Computed properties of CsKPdC2 (P3m1)

CsKPdC2 was derived from RbKPdC2 (P3m1) by replacing Rb by Cs.

How was it computed?
We optimised the atoms and lattice with plane-wave HSE06 in our DFT code, keeping the symmetry. We then ran mBJ (VASP) on the result. For comparison we relaxed it with r2SCAN (our DFT code) and the machine-learned potential MACE-MPA-0.

Computing times, on virtual CPUs of a shared AMD EPYC server
Method | k-points | One run
HSE06 (our DFT code) | 5×5×5 | 56 s on 2 CPUs
HSE06 (VASP) | 3×3×3 | not given
r2SCAN (our DFT code) | 5×5×5 | 24 s on 1 CPU
mBJ (VASP) | 5×5×5 | not given
sX-LDA (VASP) | 3×3×3 | not given
MACE-MPA-0 | n/a | under 1 s on 1 CPU
One run is the wall time to compute the 5-atom cell from scratch, at fixed geometry with those k-points, plus any analysis of its bands, orbitals and charges, which differs between methods. Semilocal runs correct the energies, forces and stresses of HSE06 (VASP) and sX-LDA (VASP) for a coarse k-mesh, and a single run's time leaves them out.

The formation energy's elemental references include diamond-cubic C.

Where are the atoms?
The crystal is trigonal (P3m1). Its primitive cell in fractional coordinates:
a, b, c = 5.468, 5.468, 5.286 Å; α, β, γ = 90°, 90°, 120°
C 0.6667 0.3333 0.8926
C 0.6667 0.3333 0.6548
K 0.3333 0.6667 0.5548
Cs 0 0 0.0021
Pd 0.6667 0.3333 0.2768

What is known of its stability?
At 0 K, HSE06 finds no imaginary vibration at the zone centre.

What does the calculation predict?
Band gap (eV): HSE06 gives 2.51, r2SCAN gives 1.80, mBJ gives 2.21
Formation energy (eV/atom): HSE06 gives −0.038, r2SCAN gives −0.080, MACE-MPA-0 gives −0.020
Volume per atom (Å³): HSE06 gives 27.37, r2SCAN gives 27.03, MACE-MPA-0 gives 27.34
Bulk modulus (GPa): MACE-MPA-0 gives 32
Harmonic-mean electron mass (m_e): r2SCAN gives 0.533, mBJ gives 0.605
Shear modulus (GPa): MACE-MPA-0 gives 12
Highest TO phonon at Γ (cm⁻¹): HSE06 gives 1911, r2SCAN gives 1862, MACE-MPA-0 gives 1861

In HSE06 the gap is direct. LDA in our DFT code disagrees on the volume per atom, giving 24.80 Å³.